Computed properties of Nb2VC2 (C2/m)

The starting structure is a calculated one from the Alexandria database (agm005978632).

Our DFT code relaxed the cell in r2SCAN, with our DFT code's soft PAW datasets, plane waves to 500 eV, Gaussian smearing of 0.1 eV. That geometry also served for the hybrid HSE06 (our DFT code). A copy was also relaxed with PBEsol (our DFT code) and the machine-learned potential PET-MAD-S 1.6.

Computing times, on virtual CPUs of a shared AMD EPYC server
Method | k-points | One run
r2SCAN (our DFT code) | 7×7×5 | 60 s on 1 CPU
r2SCAN (VASP) | 7×7×5 | not given
PBEsol (our DFT code) | 7×7×5 | 47 s on 1 CPU
v2-sregTM (VASP) | 7×7×5 | not given
r2SCAN+D3(BJ)-ATM+SOC (our DFT code) | 7×7×5 | 70 s on 2 CPUs
HSE06 (our DFT code) | 7×7×5 | 73 s on 4 CPUs
HISS (our DFT code) | 7×7×5 | 75 s on 4 CPUs
PET-MAD-S 1.6 | n/a | under 1 s on 1 CPU
One run is the wall time to compute the 10-atom cell from scratch, at fixed geometry with those k-points, plus any analysis of its bands, orbitals and charges, which differs between methods.

The formation energy's elemental references include diamond-cubic C. HSE06 tends to make a metal's bands too wide and its moments too large, so a GGA is often nearer to measurement. The density of states is a broadened average over interpolated bands, and can be 20% or more from the value at the Fermi level itself.

data_Nb2VC2
_symmetry_space_group_name_H-M 'C2/m'
_symmetry_Int_Tables_number 12
_cell_length_a 9.78
_cell_length_b 4.513
_cell_length_c 6.031
_cell_angle_alpha 90
_cell_angle_beta 113.41
_cell_angle_gamma 90
loop_
_atom_site_label
_atom_site_fract_x
_atom_site_fract_y
_atom_site_fract_z
C1 0.1686 0 0.0885
C2 0.5031 0 0.2593
V1 0.3511 0 0.4
Nb1 0.0164 0 0.2617
Nb2 0.6718 0 0.0931

Property | r2SCAN | HSE06 | PBEsol | PET-MAD-S 1.6
Formation energy (eV/atom) | −0.656 | n/a | −0.596 | −0.632
Volume per atom (Å³) | 12.21 | n/a | 11.96 | 12.21
Bulk modulus (GPa) | n/a | n/a | 240 | 225
Density of states at E_F (states/eV per atom) | 0.41 | 0.29 | 0.47 | n/a
Shear modulus (GPa) | n/a | n/a | 140 | 122
Debye temperature from elasticity (K) | n/a | n/a | 636 | 598
Highest phonon at Γ (cm⁻¹) | n/a | n/a | 723 | 701

It has no band gap in r2SCAN, and the states at the Fermi level are mainly Nb d and V d. It has none in HSE06 or HISS either.

At 0 K, PBEsol finds no imaginary vibration at the zone centre.